Relaxed structures: YGaAl6N8

One point defect at a time was put into YGaAl6N8: N vacancy (next to 3 Al and 1 Ga); N vacancy (next to 3 Al and 1 Y); Al vacancy (site 2 of 3). The perfect cell has 32 atoms. Its lattice was held, and the atoms relaxed.

YGaAl6N8 (P-42m), relaxed in r2SCAN+D3(BJ):
{"group": "P-42m", "cell": {"a": 4.492, "c": 8.949}, "sites": [["Al", "1b", 0.5, 0.5, 0.5], ["Al", "1d", 0.5, 0.5, 0], ["Al", "4m", 0, 0.5, 0.2606], ["Ga", "1c", 0, 0, 0.5], ["N", "4n", 0.2524, 0.2524, 0.3778], ["N", "4n", 0.276, 0.276, 0.8572], ["Y", "1a", 0, 0, 0]]}

A neutral N vacancy (next to 3 Al and 1 Ga) in YGaAl6N8 (P-42m), 32-atom cell, spin-polarized, relaxed in r2SCAN:
31
Lattice="-4.5042 4.5042 0 4.5042 4.5042 0 0 -4.5042 -8.9812" pbc="T T T"
Y -0.007 -0.007 -8.951
Al -2.241 2.263 -8.969
N 1.295 -1.208 -7.664
N -1.208 1.295 -7.664
N 3.292 1.284 -7.716
N 1.284 3.292 -7.716
Al 0.026 -2.233 -6.624
Al -2.233 0.026 -6.624
Al 2.289 0.06 -6.642
Al 0.06 2.289 -6.642
N -1.126 -1.126 -5.584
N -3.373 1.132 -5.588
N 1.147 1.147 -5.577
Ga -0.101 4.403 -4.647
Ga 0.001 0.001 -4.483
Al 2.259 2.259 -4.489
Al -2.323 2.181 -4.424
N -1.143 1.112 -3.362
N -3.392 3.361 -3.362
N 1.101 3.36 -3.426
N -1.144 5.606 -3.426
Al -0.004 2.254 -2.342
Al -2.25 4.501 -2.342
Al 2.218 4.478 -2.344
Al -0.026 6.722 -2.344
N 1.246 1.246 -1.267
N 3.244 3.244 -1.297
N -1.235 3.269 -1.288
N 1.227 5.731 -1.272
Al -2.242 2.262 -0.024
Y 4.494 4.494 -0.013

A neutral N vacancy (next to 3 Al and 1 Ga) in YGaAl6N8 (P-42m), 32-atom cell, spin-polarized, relaxed in PBEsol:
31
Lattice="-4.5051 4.5051 0 4.5051 4.5051 0 0 -4.5051 -8.9829" pbc="T T T"
Y -0.005 -0.005 -8.952
Al -2.243 2.262 -8.973
N 1.29 -1.209 -7.669
N -1.209 1.29 -7.669
N 3.294 1.273 -7.716
N 1.273 3.294 -7.716
Al 0.024 -2.235 -6.628
Al -2.235 0.024 -6.628
Al 2.284 0.054 -6.647
Al 0.054 2.284 -6.647
N -1.127 -1.127 -5.585
N -3.373 1.132 -5.589
N 1.143 1.143 -5.576
Ga -0.092 4.414 -4.632
Ga 0 0 -4.484
Al 2.259 2.259 -4.49
Al -2.317 2.188 -4.432
N -1.14 1.117 -3.369
N -3.388 3.365 -3.369
N 1.101 3.363 -3.428
N -1.142 5.607 -3.428
Al -0.003 2.256 -2.339
Al -2.249 4.503 -2.339
Al 2.22 4.483 -2.344
Al -0.022 6.725 -2.344
N 1.244 1.244 -1.266
N 3.25 3.25 -1.297
N -1.232 3.273 -1.28
N 1.226 5.731 -1.27
Al -2.245 2.26 -0.018
Y 4.495 4.495 -0.014

A neutral N vacancy (next to 3 Al and 1 Ga) in YGaAl6N8 (P-42m), 32-atom cell, spin-polarized, relaxed in r2SCAN+D3(BJ):
31
Lattice="-4.492 4.492 0 4.492 4.492 0 0 -4.492 -8.9489" pbc="T T T"
Y -0.006 -0.006 -8.915
Al -2.235 2.257 -8.937
N 3.283 1.281 -7.688
N 1.281 3.283 -7.688
N 1.295 -1.206 -7.633
N -1.206 1.295 -7.633
Al 0.027 -2.227 -6.599
Al -2.227 0.027 -6.599
Al 2.288 0.057 -6.614
Al 0.057 2.288 -6.614
N -1.123 -1.123 -5.563
N -3.365 1.127 -5.566
N 1.144 1.144 -5.558
Ga -0.106 4.386 -4.633
Ga 0.002 0.002 -4.467
Al 2.253 2.253 -4.473
Al -2.315 2.177 -4.41
N -1.14 1.11 -3.35
N -3.382 3.352 -3.35
N 1.096 3.351 -3.416
N -1.141 5.588 -3.416
Al -0.004 2.248 -2.333
Al -2.244 4.488 -2.333
Al 2.21 4.466 -2.337
Al -0.026 6.702 -2.337
N 1.243 1.243 -1.263
N 3.233 3.233 -1.296
N -1.231 3.261 -1.282
N 1.224 5.716 -1.268
Al -2.236 2.256 -0.023
Y 4.48 4.48 -0.015

A neutral N vacancy (next to 3 Al and 1 Y) in YGaAl6N8 (P-42m), 32-atom cell, spin-polarized, relaxed in r2SCAN:
31
Lattice="-4.5042 4.5042 0 4.5042 4.5042 0 0 -4.5042 -8.9812" pbc="T T T"
Y 4.448 0.056 -8.972
Al 2.22 2.285 -8.974
Y 0.14 -0.14 -8.849
N -1.219 1.219 -7.749
N 3.21 1.294 -7.68
N 1.203 3.301 -7.716
Al -2.265 0.009 -6.668
Al -0.009 2.265 -6.668
Al -0.04 -2.253 -6.618
Al 2.253 0.04 -6.618
N -1.164 -1.113 -5.57
N -3.367 1.15 -5.608
N 1.113 1.164 -5.57
N -1.15 3.367 -5.608
Ga -0.003 0.003 -4.471
Al -2.255 2.255 -4.5
Al 2.242 2.262 -4.469
Ga 0.001 4.503 -4.502
N -1.15 1.15 -3.387
N -3.353 3.353 -3.395
N 1.126 3.378 -3.389
N -1.129 5.633 -3.408
Al -0.001 2.257 -2.337
Al -2.225 4.483 -2.337
Al 2.247 4.505 -2.337
Al 0.021 6.729 -2.337
N 1.243 1.209 -1.332
N 3.295 3.261 -1.332
N -1.207 3.28 -1.239
N 1.224 5.712 -1.239
Al -2.184 6.688 -0.099

A neutral N vacancy (next to 3 Al and 1 Y) in YGaAl6N8 (P-42m), 32-atom cell, spin-polarized, relaxed in PBEsol:
31
Lattice="-4.5051 4.5051 0 4.5051 4.5051 0 0 -4.5051 -8.9829" pbc="T T T"
Y 4.452 0.053 -8.974
Al 2.221 2.284 -8.976
Y 0.13 -0.13 -8.854
N -1.216 1.216 -7.754
N 3.216 1.289 -7.688
N 1.202 3.303 -7.723
Al -2.265 0.007 -6.672
Al -0.007 2.265 -6.672
Al -0.03 -2.255 -6.628
Al 2.255 0.03 -6.628
N -1.157 -1.114 -5.578
N -3.366 1.148 -5.609
N 1.114 1.157 -5.578
N -1.148 3.366 -5.609
Ga -0.002 0.002 -4.473
Al -2.255 2.255 -4.499
Al 2.244 2.261 -4.476
Ga 0.002 4.503 -4.505
N -1.149 1.149 -3.386
N -3.356 3.356 -3.393
N 1.126 3.379 -3.392
N -1.129 5.634 -3.41
Al 0 2.26 -2.333
Al -2.227 4.488 -2.334
Al 2.246 4.506 -2.333
Al 0.017 6.733 -2.334
N 1.238 1.211 -1.322
N 3.294 3.267 -1.322
N -1.205 3.289 -1.234
N 1.216 5.71 -1.234
Al -2.194 6.699 -0.084

A neutral N vacancy (next to 3 Al and 1 Y) in YGaAl6N8 (P-42m), 32-atom cell, spin-polarized, relaxed in r2SCAN+D3(BJ):
31
Lattice="-4.492 4.492 0 4.492 4.492 0 0 -4.492 -8.9489" pbc="T T T"
Y 4.435 0.057 -8.94
Al 2.213 2.279 -8.942
Y 0.141 -0.141 -8.816
N -1.215 1.215 -7.721
N 3.201 1.291 -7.652
N 1.2 3.292 -7.688
Al -0.035 -2.246 -6.597
Al -2.258 0.009 -6.643
Al 2.246 0.035 -6.597
Al -0.009 2.258 -6.643
N -1.159 -1.11 -5.552
N -3.357 1.147 -5.588
N 1.11 1.159 -5.552
N -1.147 3.357 -5.588
Ga -0.002 0.002 -4.455
Al -2.249 2.249 -4.483
Al 2.237 2.255 -4.455
Ga 0.001 4.491 -4.487
N -1.147 1.147 -3.375
N -3.344 3.344 -3.381
N 1.123 3.369 -3.378
N -1.126 5.618 -3.396
Al -0.001 2.252 -2.329
Al -2.219 4.473 -2.328
Al 2.24 4.493 -2.329
Al 0.019 6.711 -2.328
N 1.239 1.209 -1.326
N 3.283 3.253 -1.326
N -1.204 3.272 -1.235
N 1.22 5.696 -1.235
Al -2.181 6.673 -0.091

A neutral Al vacancy (site 2 of 3) in YGaAl6N8 (P-42m), 32-atom cell, spin-polarized, relaxed in r2SCAN:
{"group": "I-4m2", "cell": {"a": 6.37, "c": 17.962}, "sites": [["Al", "2d", 0, 0.5, 0.75], ["Al", "4f", 0, 0.5, 0.0065], ["Al", "16j", 0.2405, 0.256, 0.6159], ["Ga", "2a", 0, 0, 0], ["Ga", "2b", 0, 0, 0.5], ["N", "8i", 0, 0.2393, 0.1633], ["N", "8i", 0, 0.2459, 0.4374], ["N", "8i", 0, 0.2611, 0.9442], ["N", "8i", 0, 0.2785, 0.6784], ["Y", "4e", 0, 0, 0.2513]]}

A neutral Al vacancy (site 2 of 3) in YGaAl6N8 (P-42m), 32-atom cell, spin-polarized, relaxed in PBEsol:
{"group": "I-4m2", "cell": {"a": 6.371, "c": 17.966}, "sites": [["Al", "2d", 0, 0.5, 0.75], ["Al", "4f", 0, 0.5, 0.0085], ["Al", "16j", 0.2402, 0.2576, 0.8842], ["Ga", "2a", 0, 0, 0], ["Ga", "2b", 0, 0, 0.5], ["N", "8i", 0, 0.2307, 0.1636], ["N", "8i", 0, 0.2444, 0.4359], ["N", "8i", 0, 0.2636, 0.946], ["N", "8i", 0, 0.2811, 0.6781], ["Y", "4e", 0, 0, 0.2521]]}

A neutral Al vacancy (site 2 of 3) in YGaAl6N8 (P-42m), 32-atom cell, spin-polarized, relaxed in r2SCAN+D3(BJ):
{"group": "I-4m2", "cell": {"a": 6.353, "c": 17.898}, "sites": [["Al", "2d", 0, 0.5, 0.75], ["Al", "4f", 0, 0.5, 0.0063], ["Al", "16j", 0.2407, 0.2555, 0.616], ["Ga", "2a", 0, 0, 0], ["Ga", "2b", 0, 0, 0.5], ["N", "8i", 0, 0.2415, 0.1638], ["N", "8i", 0, 0.246, 0.4375], ["N", "8i", 0, 0.2607, 0.944], ["N", "8i", 0, 0.2784, 0.6784], ["Y", "4e", 0, 0, 0.2512]]}
